Relaxed structures: NaPt3O4

In NaPt3O4, one Pt atom in 12 was replaced by Mn, Pd or Sn. All runs used one cell of 32 atoms, in which the atoms and the lattice relaxed.

NaPt3O4 (Pm-3n), relaxed in BEEF-vdW (VASP):
{"group": "Pm-3n", "cell": {"a": 5.796}, "sites": [["Na", "2a", 0, 0, 0], ["O", "8e", 0.25, 0.25, 0.25], ["Pt", "6c", 0, 0.5, 0.25]]}

NaPt3O4 (Pm-3n), relaxed in r2SCAN+rVV10 (our DFT code):
{"group": "Pm-3n", "cell": {"a": 5.682}, "sites": [["Na", "2a", 0, 0, 0], ["O", "8e", 0.25, 0.25, 0.25], ["Pt", "6c", 0, 0.5, 0.25]]}

Mn substituting for Pt in NaPt3O4 (Pm-3n), 1 in 12, spin-polarized, relaxed in r2SCAN (our DFT code):
{"group": "I-42m", "cell": {"a": 8.018, "c": 11.431}, "sites": [["Mn", "2b", 0, 0, 0.5], ["Na", "8i", 0.249, 0.249, 0.8748], ["O", "8f", 0, 0.2509, 0], ["O", "8g", 0, 0.2414, 0.5], ["O", "16j", 0.0004, 0.2506, 0.2496], ["Pt", "2a", 0, 0, 0], ["Pt", "4e", 0, 0, 0.2508], ["Pt", "16j", 0.124, 0.3735, 0.6244]]}

Mn substituting for Pt in NaPt3O4 (Pm-3n), 1 in 12, spin-polarized, relaxed in PBEsol (our DFT code):
{"group": "I-42m", "cell": {"a": 7.989, "c": 11.365}, "sites": [["Mn", "2b", 0, 0, 0.5], ["Na", "8i", 0.2493, 0.2493, 0.8748], ["O", "8f", 0, 0.2507, 0], ["O", "8g", 0, 0.2408, 0.5], ["O", "16j", 0.0004, 0.2505, 0.2495], ["Pt", "2a", 0, 0, 0], ["Pt", "4e", 0, 0, 0.2507], ["Pt", "16j", 0.124, 0.3732, 0.6243]]}

Mn substituting for Pt in NaPt3O4 (Pm-3n), 1 in 12, spin-polarized, relaxed in BEEF-vdW (VASP):
{"group": "I-42m", "cell": {"a": 8.154, "c": 11.613}, "sites": [["Mn", "2b", 0, 0, 0.5], ["Na", "8i", 0.2492, 0.2492, 0.8748], ["O", "8f", 0, 0.2508, 0], ["O", "8g", 0, 0.2411, 0.5], ["O", "16j", 0.0002, 0.2505, 0.2496], ["Pt", "2a", 0, 0, 0], ["Pt", "4e", 0, 0, 0.251], ["Pt", "16j", 0.124, 0.3734, 0.6243]]}

Mn substituting for Pt in NaPt3O4 (Pm-3n), 1 in 12, spin-polarized, relaxed in r2SCAN+rVV10 (our DFT code):
{"group": "I-42m", "cell": {"a": 7.993, "c": 11.395}, "sites": [["Mn", "2b", 0, 0, 0.5], ["Na", "8i", 0.2491, 0.2491, 0.8748], ["O", "8f", 0, 0.2509, 0], ["O", "8g", 0, 0.2412, 0.5], ["O", "16j", 0.0003, 0.2507, 0.2495], ["Pt", "2a", 0, 0, 0], ["Pt", "4e", 0, 0, 0.2508], ["Pt", "16j", 0.124, 0.3735, 0.6244]]}

Pd substituting for Pt in NaPt3O4 (Pm-3n), 1 in 12, relaxed in r2SCAN (our DFT code):
{"group": "I-42m", "cell": {"a": 8.053, "c": 11.408}, "sites": [["Na", "8i", 0.2492, 0.2492, 0.3756], ["O", "8f", 0, 0.2502, 0], ["O", "8g", 0, 0.2511, 0.5], ["O", "16j", 0.0007, 0.25, 0.2502], ["Pd", "2b", 0, 0, 0.5], ["Pt", "2a", 0, 0, 0], ["Pt", "4e", 0, 0, 0.2489], ["Pt", "16j", 0.1247, 0.3748, 0.6249]]}

Pd substituting for Pt in NaPt3O4 (Pm-3n), 1 in 12, relaxed in PBEsol (our DFT code):
{"group": "I-42m", "cell": {"a": 8.021, "c": 11.365}, "sites": [["Na", "8i", 0.2491, 0.2491, 0.3757], ["O", "8f", 0, 0.2502, 0], ["O", "8g", 0, 0.2512, 0.5], ["O", "16j", 0.0007, 0.25, 0.2502], ["Pd", "2b", 0, 0, 0.5], ["Pt", "2a", 0, 0, 0], ["Pt", "4e", 0, 0, 0.2489], ["Pt", "16j", 0.1247, 0.3748, 0.6249]]}

Pd substituting for Pt in NaPt3O4 (Pm-3n), 1 in 12, relaxed in BEEF-vdW (VASP):
{"group": "I-42m", "cell": {"a": 8.192, "c": 11.6}, "sites": [["Na", "8i", 0.2494, 0.2494, 0.3755], ["O", "8f", 0, 0.2501, 0], ["O", "8g", 0, 0.2519, 0.5], ["O", "16j", 0.0009, 0.2499, 0.2504], ["Pd", "2b", 0, 0, 0.5], ["Pt", "2a", 0, 0, 0], ["Pt", "4e", 0, 0, 0.2489], ["Pt", "16j", 0.1247, 0.3749, 0.6248]]}

Pd substituting for Pt in NaPt3O4 (Pm-3n), 1 in 12, relaxed in r2SCAN+rVV10 (our DFT code):
{"group": "I-42m", "cell": {"a": 8.028, "c": 11.372}, "sites": [["Na", "8i", 0.2493, 0.2493, 0.3756], ["O", "8f", 0, 0.2502, 0], ["O", "8g", 0, 0.2509, 0.5], ["O", "16j", 0.0006, 0.25, 0.2501], ["Pd", "2b", 0, 0, 0.5], ["Pt", "2a", 0, 0, 0], ["Pt", "4e", 0, 0, 0.2489], ["Pt", "16j", 0.1247, 0.3748, 0.6249]]}

Sn substituting for Pt in NaPt3O4 (Pm-3n), 1 in 12, relaxed in r2SCAN (our DFT code):
{"group": "I-42m", "cell": {"a": 8.134, "c": 11.368}, "sites": [["Na", "8i", 0.2447, 0.2447, 0.3734], ["O", "8f", 0, 0.2554, 0], ["O", "8g", 0, 0.248, 0.5], ["O", "16j", 0.001, 0.2492, 0.2483], ["Pt", "2b", 0, 0, 0.5], ["Pt", "4e", 0, 0, 0.2426], ["Pt", "16j", 0.1227, 0.3734, 0.6254], ["Sn", "2a", 0, 0, 0]]}

Sn substituting for Pt in NaPt3O4 (Pm-3n), 1 in 12, relaxed in PBEsol (our DFT code):
{"group": "I-42m", "cell": {"a": 8.11, "c": 11.322}, "sites": [["Na", "8i", 0.2453, 0.2453, 0.3737], ["O", "8f", 0, 0.258, 0], ["O", "8g", 0, 0.2479, 0.5], ["O", "16j", 0.0016, 0.2493, 0.2485], ["Pt", "2b", 0, 0, 0.5], ["Pt", "4e", 0, 0, 0.2432], ["Pt", "16j", 0.1223, 0.3735, 0.6255], ["Sn", "2a", 0, 0, 0]]}

Sn substituting for Pt in NaPt3O4 (Pm-3n), 1 in 12, relaxed in BEEF-vdW (VASP):
{"group": "I-42m", "cell": {"a": 8.278, "c": 11.551}, "sites": [["Na", "8i", 0.2447, 0.2447, 0.3728], ["O", "8f", 0, 0.2566, 0], ["O", "8g", 0, 0.2478, 0.5], ["O", "16j", 0.0018, 0.2493, 0.2485], ["Pt", "2b", 0, 0, 0.5], ["Pt", "4e", 0, 0, 0.2424], ["Pt", "16j", 0.1225, 0.3734, 0.6253], ["Sn", "2a", 0, 0, 0]]}

Sn substituting for Pt in NaPt3O4 (Pm-3n), 1 in 12, relaxed in r2SCAN+rVV10 (our DFT code):
{"group": "I-42m", "cell": {"a": 8.108, "c": 11.333}, "sites": [["Na", "8i", 0.2449, 0.2449, 0.3735], ["O", "8f", 0, 0.2553, 0], ["O", "8g", 0, 0.248, 0.5], ["O", "16j", 0.001, 0.2492, 0.2483], ["Pt", "2b", 0, 0, 0.5], ["Pt", "4e", 0, 0, 0.2428], ["Pt", "16j", 0.1227, 0.3734, 0.6254], ["Sn", "2a", 0, 0, 0]]}
